Computed properties of SrPbSn2O6 (Amm2)

The starting structure is that of PbZrO3 (Amm2), with half of the Pb replaced by Sr and Zr replaced by Sn in one ordered arrangement.

Method
PBE: plane-wave DFT (GPAW), gave the structure
PBE0: hybrid DFT (VASP), at the PBE geometry
MACE-MPA-0: machine-learned potential, relaxed for itself

Computing times, on virtual CPUs of a shared server
Method | k-points | One run
PBE (GPAW) | 3×6×6 | 3.8 min on 2 CPUs
LAK (VASP) | 3×6×6 | not given
PBE0 (VASP) | 2×3×3 | not given
MACE-MPA-0 | n/a | under 1 s on 1 CPU
One run is the wall time to compute the 10-atom cell from scratch, at fixed geometry with those k-points, plus any analysis of its bands, orbitals and charges, which differs between methods.

A machine-learned potential finds that this structure, once disturbed, distorts and gains at least 35 meV per atom. The PBE0 k-mesh misses a band edge, which was reached by a step of 0.20 eV along the PBE bands. Spin-orbit coupling is left out of the properties listed below, though the crystal holds Pb.

Structure
data_SrPbSn2O6
_symmetry_space_group_name_H-M 'Amm2'
_symmetry_Int_Tables_number 38
_cell_length_a 8.232
_cell_length_b 5.816
_cell_length_c 5.854
_cell_angle_alpha 90
_cell_angle_beta 90
_cell_angle_gamma 90
loop_
_atom_site_label
_atom_site_fract_x
_atom_site_fract_y
_atom_site_fract_z
O1 0.2442 0.2628 0.2852
O2 0 0 0.5238
O3 0.5 0 0.55
Sr1 0 0 0.0046
Sn1 0.2485 0 0.5165
Pb1 0.5 0 0.9619

Properties
Method | Band gap (eV) | Formation energy (eV/atom) | Volume per atom (Å³) | Harmonic-mean electron mass (m_e)
PBE | 1.06 | −1.760 | 14.01 | 0.232
PBE0 | 3.31 | n/a | n/a | n/a
MACE-MPA-0 | n/a | −1.936 | 14.08 | n/a

In PBE the gap is indirect; the valence edge is mainly O p; the conduction edge is mainly Sn s. In VASP, PBE gives a band gap of 0.92 eV. Local-orbital vdW-DF in the program SIESTA disagrees on the band gap, giving 0.19 eV.

Stability
At 0 K, MACE-MPA-0 finds it unstable, with imaginary vibration at the zone centre (down to 47i cm⁻¹).